In2Ga2SbAs3 (Pm)

This crystal was built from In2Ga2PAs3 (Pm; itself made from GaAs by substitution) by replacing P by Sb.

The geometry is from PBEsol (our DFT code, 420 eV cutoff) under symmetry constraints. Values from the machine-learned potential PET-OMat-S follow a separate relaxation.

Computing times, on virtual CPUs of a shared Intel Xeon (Granite Rapids) server
Method | k-points | One run
PBEsol (our DFT code) | 4×6×4 | 2.5 min on 1 CPU
SCAN (VASP) | 4×6×4 | not given
PET-OMat-S | n/a | under 1 s on 1 CPU
One run is the wall time to compute the 8-atom cell from scratch, at fixed geometry with those k-points, plus any analysis of its bands, orbitals and charges, which differs between methods.

Formation energy (eV/atom): PBEsol gives −0.183, PET-OMat-S gives −0.220
Volume per atom (Å³): PBEsol gives 26.79, PET-OMat-S gives 28.20
Bulk modulus (GPa): PBEsol gives 57, PET-OMat-S gives 49
Highest TO phonon at Γ (cm⁻¹): PBEsol gives 254, PET-OMat-S gives 237

It has no band gap in PBEsol. Local-orbital PBE+D3 in the program CP2K has no result, as its relaxation didn't settle in 14 steps. The tight-binding model GFN1-xTB has no result, as it failed a test of convergence.

At 0 K, PBEsol finds no imaginary vibration at the zone centre.

The crystal is monoclinic (Pm). Its primitive cell in POSCAR format:
In2Ga2SbAs3
1.0
6.9351 0 0.0116
0 4.2207 0
0.0123 0 7.3224
Sb Ga As In
1 2 3 2
Direct
0.1155 0.5 0.8221
0.9948 0 0.6472
0.4962 0 0.3388
0.6397 0 0.6479
0.6097 0.5 0.1849
0.138 0 0.3436
0.5189 0.5 0.8314
0.9912 0.5 0.184

In has 3 As at 2.62 to 2.67 and 1 Sb at 2.78 to 2.80 Å.